Relaxed structures: K2MoCl6

Biaxial strain was applied to K2MoCl6 in the (111) plane. Positive strain is tensile. The atoms and the rest of the lattice relaxed, so that the only stress is the imposed one.

K2MoCl6 (Fm-3m), spin-polarized, relaxed in PBEsol (GPAW):
{"group": "Fm-3m", "cell": {"a": 9.688}, "sites": [["Cl", "24e", 0, 0, 0.244], ["K", "8c", 0.25, 0.25, 0.25], ["Mo", "4a", 0, 0, 0]]}

K2MoCl6 (Fm-3m), +0.75% biaxial strain in the (111) plane, spin-polarized, relaxed in PBEsol (GPAW):
{"group": "R-3m", "cell": {"a": 6.902, "c": 16.697}, "sites": [["Cl", "18h", 0.0098, 0.5049, 0.7482], ["K", "6c", 0, 0, 0.2505], ["Mo", "3a", 0, 0, 0]]}

K2MoCl6 (Fm-3m), +1.5% biaxial strain in the (111) plane, spin-polarized, relaxed in PBEsol (GPAW):
{"group": "R-3m", "cell": {"a": 6.953, "c": 16.619}, "sites": [["Cl", "18h", 0.0117, 0.5059, 0.7485], ["K", "6c", 0, 0, 0.2511], ["Mo", "3a", 0, 0, 0]]}

K2MoCl6 (Fm-3m), +2.25% biaxial strain in the (111) plane, spin-polarized, relaxed in PBEsol (GPAW):
{"group": "R-3m", "cell": {"a": 7.004, "c": 16.538}, "sites": [["Cl", "18h", 0.0136, 0.5068, 0.7487], ["K", "6c", 0, 0, 0.2516], ["Mo", "3a", 0, 0, 0]]}

K2MoCl6 (Fm-3m), +2.25% biaxial strain in the (111) plane, other dimensions held, spin-polarized, relaxed in PBEsol (GPAW):
{"group": "R-3m", "cell": {"a": 7.004, "c": 16.779}, "sites": [["Cl", "18h", 0.0139, 0.5069, 0.7479], ["K", "6c", 0, 0, 0.2508], ["Mo", "3a", 0, 0, 0]]}
